Relaxed structures: NbV5

In NbV5, every Nb atom was replaced by Ti, Hf or Ta. Each began in the structure of NbV5, and the atoms and the lattice relaxed within its symmetry.

NbV5 (P-3m1), relaxed in AM05 (VASP):
{"group": "P-3m1", "cell": {"a": 4.275, "c": 5.224}, "sites": [["Nb", "1a", 0, 0, 0], ["V", "1b", 0, 0, 0.5], ["V", "2d", "1/3", "2/3", 0.1763], ["V", "2d", "1/3", "2/3", 0.6547]]}

NbV5 (P-3m1), relaxed in BEEF-vdW (VASP):
{"group": "P-3m1", "cell": {"a": 4.324, "c": 5.298}, "sites": [["Nb", "1a", 0, 0, 0], ["V", "1b", 0, 0, 0.5], ["V", "2d", "1/3", "2/3", 0.1761], ["V", "2d", "1/3", "2/3", 0.6561]]}

NbV5 (P-3m1), relaxed in r2SCAN+SOC (our DFT code):
{"group": "P-3m1", "cell": {"a": 4.302, "c": 5.265}, "sites": [["Nb", "1a", 0, 0, 0], ["V", "1b", 0, 0, 0.5], ["V", "2d", "1/3", "2/3", 0.1751], ["V", "2d", "1/3", "2/3", 0.6534]]}

NbV5 (P-3m1), relaxed in TM (VASP):
{"group": "P-3m1", "cell": {"a": 4.303, "c": 5.27}, "sites": [["Nb", "1a", 0, 0, 0], ["V", "1b", 0, 0, 0.5], ["V", "2d", "1/3", "2/3", 0.175], ["V", "2d", "1/3", "2/3", 0.6578]]}

NbV5 (P-3m1), relaxed in HSE06 (our DFT code):
{"group": "P-3m1", "cell": {"a": 4.285, "c": 5.227}, "sites": [["Nb", "1a", 0, 0, 0], ["V", "1b", 0, 0, 0.5], ["V", "2d", "1/3", "2/3", 0.1781], ["V", "2d", "1/3", "2/3", 0.6482]]}

TiV5 (P-3m1), relaxed in AM05 (VASP):
{"group": "P-3m1", "cell": {"a": 4.202, "c": 5.29}, "sites": [["Ti", "1a", 0, 0, 0], ["V", "1b", 0, 0, 0.5], ["V", "2d", "1/3", "2/3", 0.1864], ["V", "2d", "1/3", "2/3", 0.6714]]}

TiV5 (P-3m1), relaxed in BEEF-vdW (VASP):
{"group": "P-3m1", "cell": {"a": 4.26, "c": 5.354}, "sites": [["Ti", "1a", 0, 0, 0], ["V", "1b", 0, 0, 0.5], ["V", "2d", "1/3", "2/3", 0.1868], ["V", "2d", "1/3", "2/3", 0.6727]]}

TiV5 (P-3m1), relaxed in r2SCAN+SOC (our DFT code):
{"group": "P-3m1", "cell": {"a": 4.231, "c": 5.358}, "sites": [["Ti", "1a", 0, 0, 0], ["V", "1b", 0, 0, 0.5], ["V", "2d", "1/3", "2/3", 0.1894], ["V", "2d", "1/3", "2/3", 0.6734]]}

TiV5 (P-3m1), relaxed in HSE06 (our DFT code):
{"group": "P-3m1", "cell": {"a": 4.174, "c": 5.44}, "sites": [["Ti", "1a", 0, 0, 0], ["V", "1b", 0, 0, 0.5], ["V", "2d", "1/3", "2/3", 0.1957], ["V", "2d", "1/3", "2/3", 0.676]]}

HfV5 (P-3m1), relaxed in PBEsol (our DFT code):
{"group": "P-3m1", "cell": {"a": 4.249, "c": 5.493}, "sites": [["Hf", "1a", 0, 0, 0], ["V", "1b", 0, 0, 0.5], ["V", "2d", "1/3", "2/3", 0.2056], ["V", "2d", "1/3", "2/3", 0.6628]]}

HfV5 (P-3m1), relaxed in AM05 (VASP):
{"group": "P-3m1", "cell": {"a": 4.25, "c": 5.482}, "sites": [["Hf", "1a", 0, 0, 0], ["V", "1b", 0, 0, 0.5], ["V", "2d", "1/3", "2/3", 0.2046], ["V", "2d", "1/3", "2/3", 0.6634]]}

HfV5 (P-3m1), relaxed in BEEF-vdW (VASP):
{"group": "P-3m1", "cell": {"a": 4.308, "c": 5.573}, "sites": [["Hf", "1a", 0, 0, 0], ["V", "1b", 0, 0, 0.5], ["V", "2d", "1/3", "2/3", 0.2071], ["V", "2d", "1/3", "2/3", 0.6647]]}

HfV5 (P-3m1), relaxed in r2SCAN+SOC (our DFT code):
{"group": "P-3m1", "cell": {"a": 4.278, "c": 5.556}, "sites": [["Hf", "1a", 0, 0, 0], ["V", "1b", 0, 0, 0.5], ["V", "2d", "1/3", "2/3", 0.2075], ["V", "2d", "1/3", "2/3", 0.6651]]}

HfV5 (P-3m1), relaxed in HSE06 (our DFT code):
{"group": "P-3m1", "cell": {"a": 4.252, "c": 5.604}, "sites": [["Hf", "1a", 0, 0, 0], ["V", "1b", 0, 0, 0.5], ["V", "2d", "1/3", "2/3", 0.2173], ["V", "2d", "1/3", "2/3", 0.6636]]}

TaV5 (P-3m1), relaxed in AM05 (VASP):
{"group": "P-3m1", "cell": {"a": 4.266, "c": 5.245}, "sites": [["Ta", "1a", 0, 0, 0], ["V", "1b", 0, 0, 0.5], ["V", "2d", "1/3", "2/3", 0.1801], ["V", "2d", "1/3", "2/3", 0.6622]]}

TaV5 (P-3m1), relaxed in BEEF-vdW (VASP):
{"group": "P-3m1", "cell": {"a": 4.321, "c": 5.323}, "sites": [["Ta", "1a", 0, 0, 0], ["V", "1b", 0, 0, 0.5], ["V", "2d", "1/3", "2/3", 0.1818], ["V", "2d", "1/3", "2/3", 0.6642]]}

TaV5 (P-3m1), relaxed in r2SCAN+SOC (our DFT code):
{"group": "P-3m1", "cell": {"a": 4.297, "c": 5.286}, "sites": [["Ta", "1a", 0, 0, 0], ["V", "1b", 0, 0, 0.5], ["V", "2d", "1/3", "2/3", 0.181], ["V", "2d", "1/3", "2/3", 0.663]]}

TaV5 (P-3m1), relaxed in HSE06 (our DFT code):
{"group": "P-3m1", "cell": {"a": 4.279, "c": 5.27}, "sites": [["Ta", "1a", 0, 0, 0], ["V", "1b", 0, 0, 0.5], ["V", "2d", "1/3", "2/3", 0.1879], ["V", "2d", "1/3", "2/3", 0.6613]]}

HfV5 (P-3m1), held on the lattice of NbV5, relaxed in r2SCAN (our DFT code):
{"group": "P-3m1", "cell": {"a": 4.305, "c": 5.259}, "sites": [["Hf", "1a", 0, 0, 0], ["V", "1b", 0, 0, 0.5], ["V", "2d", "1/3", "2/3", 0.2003], ["V", "2d", "1/3", "2/3", 0.6649]]}

HfV5 (P-3m1), held on the lattice of NbV5, relaxed in PBEsol (our DFT code):
{"group": "P-3m1", "cell": {"a": 4.272, "c": 5.216}, "sites": [["Hf", "1a", 0, 0, 0], ["V", "1b", 0, 0, 0.5], ["V", "2d", "1/3", "2/3", 0.1981], ["V", "2d", "1/3", "2/3", 0.6625]]}

HfV5 (P-3m1), held on the lattice of NbV5, relaxed in AM05 (VASP):
{"group": "P-3m1", "cell": {"a": 4.275, "c": 5.223}, "sites": [["Hf", "1a", 0, 0, 0], ["V", "1b", 0, 0, 0.5], ["V", "2d", "1/3", "2/3", 0.1979], ["V", "2d", "1/3", "2/3", 0.6629]]}

HfV5 (P-3m1), held on the lattice of NbV5, relaxed in BEEF-vdW (VASP):
{"group": "P-3m1", "cell": {"a": 4.324, "c": 5.298}, "sites": [["Hf", "1a", 0, 0, 0], ["V", "1b", 0, 0, 0.5], ["V", "2d", "1/3", "2/3", 0.2002], ["V", "2d", "1/3", "2/3", 0.6655]]}

HfV5 (P-3m1), held on the lattice of NbV5, relaxed in r2SCAN+SOC (our DFT code):
{"group": "P-3m1", "cell": {"a": 4.302, "c": 5.265}, "sites": [["Hf", "1a", 0, 0, 0], ["V", "1b", 0, 0, 0.5], ["V", "2d", "1/3", "2/3", 0.2], ["V", "2d", "1/3", "2/3", 0.6654]]}

HfV5 (P-3m1), held on the lattice of NbV5, relaxed in HSE06 (our DFT code):
{"group": "P-3m1", "cell": {"a": 4.285, "c": 5.227}, "sites": [["Hf", "1a", 0, 0, 0], ["V", "1b", 0, 0, 0.5], ["V", "2d", "1/3", "2/3", 0.2081], ["V", "2d", "1/3", "2/3", 0.6661]]}
